Relaxed structures: ZrOsAs

One point defect at a time was put into ZrOsAs: As vacancy (next to 3 Os and 6 Zr); Zr-on-Os antisite; C interstitial. The perfect cell has 27 atoms. Its lattice was held, and the atoms relaxed.

A neutral As vacancy (next to 3 Os and 6 Zr) in ZrOsAs (P31m), 27-atom cell, relaxed in r2SCAN:
{"group": "R3", "cell": {"a": 11.385, "c": 11.932}, "sites": [["As", "3a", 0, 0, 0.1812], ["As", "3a", 0, 0, 0.8199], ["As", "9b", 0.0066, 0.3478, 0.6652], ["As", "9b", 0.0099, 0.6724, 0.8358], ["Os", "9b", 0.1621, 0.4169, 0.8303], ["Os", "9b", 0.1638, 0.4138, 0.4919], ["Os", "9b", 0.1651, 0.4169, 0.1728], ["Zr", "9b", 0.0409, 0.8583, 0.9987], ["Zr", "9b", 0.0533, 0.8668, 0.3568], ["Zr", "9b", 0.0566, 0.8686, 0.6482]]}

A neutral As vacancy (next to 3 Os and 6 Zr) in ZrOsAs (P31m), 27-atom cell, relaxed in PBEsol:
{"group": "R3", "cell": {"a": 11.326, "c": 11.846}, "sites": [["As", "3a", 0, 0, 0.1788], ["As", "3a", 0, 0, 0.8207], ["As", "9b", 0.0062, 0.3466, 0.666], ["As", "9b", 0.0089, 0.6718, 0.8347], ["Os", "9b", 0.1618, 0.4163, 0.832], ["Os", "9b", 0.1635, 0.4136, 0.4924], ["Os", "9b", 0.165, 0.4169, 0.1733], ["Zr", "9b", 0.0431, 0.8588, 0.9981], ["Zr", "9b", 0.0527, 0.8662, 0.3542], ["Zr", "9b", 0.0565, 0.8676, 0.6495]]}

A neutral Zr-on-Os antisite in ZrOsAs (P31m), 27-atom cell, relaxed in r2SCAN:
27
Lattice="6.5734 0 3.9774 -3.2867 5.6927 3.9774 -3.2867 -5.6927 3.9774" pbc="T T T"
Zr -0.766 1.327 1.798
Os -0.789 -1.471 1.988
Os 1.668 -0.052 1.988
Zr -2.748 0.042 3.942
Zr 1.337 2.401 3.942
As -3.153 5.461 3.898
Zr -1.867 -3.245 3.961
Zr 1.419 -2.458 4.009
As 0.039 -0.068 3.971
Zr 3.744 -0.006 3.961
Zr -1.866 3.233 3.957
As -3.286 -1.824 5.937
Os -0.793 -1.373 5.948
Os 1.586 0 5.948
As 3.222 1.934 5.937
As -0.016 -3.785 5.998
As 3.286 -1.878 5.998
Os -0.788 1.364 6.027
As -3.24 1.881 5.968
As -0.009 3.747 5.968
Os 2.456 -4.254 6.341
Zr 1.291 -2.237 7.943
Zr -2.786 -0.009 8
As -0.085 0.147 8.035
Zr 1.401 2.408 8
Os -0.865 -1.357 9.846
Os 1.607 0.071 9.846

A neutral Zr-on-Os antisite in ZrOsAs (P31m), 27-atom cell, relaxed in PBEsol:
27
Lattice="6.5389 0 3.9488 -3.2695 5.6629 3.9488 -3.2695 -5.6629 3.9488" pbc="T T T"
Zr -0.768 1.329 1.804
Os -0.78 -1.459 1.979
Os 1.653 -0.054 1.979
Zr -1.86 -3.238 3.935
As 0.047 -0.082 3.939
Zr -2.734 0.037 3.916
Zr 3.735 -0.008 3.935
Zr 1.335 2.386 3.916
Zr -1.866 3.232 3.919
As -3.148 5.453 3.892
Zr 1.412 -2.446 3.982
As -3.267 -1.814 5.896
Os -0.788 -1.364 5.922
Os 1.575 0.001 5.922
Os -0.782 1.355 5.936
As -3.227 1.872 5.92
As 3.204 1.922 5.896
As -0.008 3.731 5.92
As -0.018 -3.769 5.954
As 3.273 -1.869 5.954
Os 2.445 -4.235 6.252
Zr 1.288 -2.232 7.888
Zr -2.765 -0.005 7.934
Zr 1.386 2.392 7.934
As -0.084 0.145 7.965
Os -0.852 -1.346 9.795
Os 1.592 0.065 9.795

A neutral C interstitial in ZrOsAs (P31m), 27-atom cell, relaxed in r2SCAN:
28
Lattice="6.5734 0 3.9774 -3.2867 5.6927 3.9774 -3.2867 -5.6927 3.9774" pbc="T T T"
Os -0.752 -1.353 2.003
Os 1.695 0.06 2.003
Os -0.723 1.423 2.115
Zr -1.954 -3.335 3.959
Zr 1.438 -2.321 3.96
Zr -2.68 0.03 3.981
As 0.074 0.042 3.994
Zr 4.013 0.11 3.959
Zr 1.461 2.421 3.981
As -3.035 5.428 3.961
Zr -1.722 3.152 4.062
As 0.009 -3.698 5.922
As 3.346 -1.772 5.922
Os -0.768 -1.303 5.946
Os 1.66 0.098 5.946
As -3.222 -1.817 5.999
Os -0.754 1.476 6.02
As -3.246 1.928 6.031
As 3.332 1.967 5.999
As 0.1 3.86 6.031
C 2.584 -4.305 7.91
Zr 1.47 -2.376 7.941
As 0.101 -0.005 7.916
Zr -2.694 0.044 8.007
Zr 1.457 2.44 8.007
Os -0.744 1.459 9.753
Os -0.749 -1.337 9.878
Os 1.679 0.065 9.878

A neutral C interstitial in ZrOsAs (P31m), 27-atom cell, relaxed in PBEsol:
28
Lattice="6.5389 0 3.9488 -3.2695 5.6629 3.9488 -3.2695 -5.6629 3.9488" pbc="T T T"
Os -0.744 -1.342 2.008
Os 1.681 0.058 2.008
Os -0.721 1.419 2.078
Zr -1.932 -3.315 3.928
Zr 1.425 -2.298 3.929
Zr -2.669 0.031 3.946
Zr 3.983 0.1 3.928
Zr 1.454 2.411 3.946
As -3.018 5.397 3.945
As 0.066 0.055 3.975
Zr -1.724 3.155 4.01
As 0.017 -3.687 5.877
As -3.202 -1.811 5.946
As 3.331 -1.773 5.877
Os -0.755 -1.305 5.913
Os 1.654 0.086 5.913
As 3.316 1.952 5.946
Os -0.741 1.453 5.975
As -3.221 1.918 5.974
As 0.096 3.833 5.974
C 2.565 -4.273 7.855
Zr 1.457 -2.354 7.882
Zr -2.684 0.044 7.94
As 0.095 0.005 7.868
Zr 1.451 2.431 7.94
Os -0.74 1.452 9.705
Os -0.739 -1.33 9.82
Os 1.668 0.06 9.82
